Ti2MoSb (P4/mmm)

This crystal was derived from Ti2NbSb (P4/mmm) by replacing Nb by Mo.

We optimised the atoms and lattice with plane-wave r2SCAN in our DFT code, keeping the symmetry. For comparison we relaxed it with PBEsol (our DFT code).

Computing times, on virtual CPUs of a shared AMD EPYC server
Method | k-points | One run
r2SCAN (our DFT code) | 10×10×6 | 29 s on 1 CPU
PBEsol (our DFT code) | 10×10×6 | 14 s on 1 CPU
MS-PBEl (VASP) | 10×10×6 | not given
rSCAN (GPAW) | 10×10×6 | not given
HSE06 (our DFT code) | 8×8×5 | 52 s on 2 CPUs
One run is the wall time to compute the 4-atom cell from scratch, at fixed geometry with those k-points, plus any analysis of its bands, orbitals and charges, which differs between methods.

The plasma energy is the unscreened one, from the bands' slopes on the Fermi surface, which was sampled on a fine grid of its own, and not on the k-mesh. It is not the plasmon's energy, which is shifted by transitions between bands. Among metals that have been measured, Drude fits to optical data mostly come within 10% of such values for simple and noble metals. They are up to about 40% lower for transition metals and their compounds, and lower still for strongly correlated ones. The mean over directions is a root mean square. The resistivity is only the part that phonons cause in a perfect, ordered crystal, by the Boltzmann equation with harmonic phonons and no thermal expansion. In tests, half of 74 compounds measured 1.1 to 2 times r2SCAN's value, or 1.2 to 2.1 times PBEsol's, in part from their defects. A quarter measured more, carbides often several times as much, and a few about a third less than was computed. The mean over directions is the inverse of the mean conductivity, and is near a polycrystal's value.

The crystal is tetragonal (P4/mmm). Its primitive cell in POSCAR format:
Ti2MoSb
1.0
3.4425 0 0
0 3.4425 0
0 0 5.8248
Ti Mo Sb
2 1 1
Direct
0 0 0.2367
0 0 0.7633
0.5 0.5 0
0.5 0.5 0.5

Formation energy (eV/atom): r2SCAN gives −0.372, PBEsol gives −0.366
Volume per atom (Å³): r2SCAN gives 17.26, PBEsol gives 16.80
Resistivity from phonons at 300 K (mean over directions), in μΩ cm: r2SCAN gives 31.9, PBEsol gives 35.2
Drude plasma energy (mean over directions), in eV: r2SCAN gives 4.22, PBEsol gives 4.23

It has no band gap in r2SCAN, and the states at the Fermi level are mainly Ti d. It has none in HSE06 either.

At 0 K, r2SCAN finds no imaginary vibration in a supercell of 128 atoms.